Relaxed structures: RhCo

The crystal structure of RhCo was changed from C2/m to CuPt type or CsCl type. The composition was held, and the atoms and the lattice relaxed within each structure's symmetry.

RhCo (Pm-3m), spin-polarized, unstable to distortion according to a learned potential, relaxed in PBEsol (VASP):
{"group": "Pm-3m", "cell": {"a": 2.922}, "sites": [["Co", "1a", 0, 0, 0], ["Rh", "1b", 0.5, 0.5, 0.5]]}
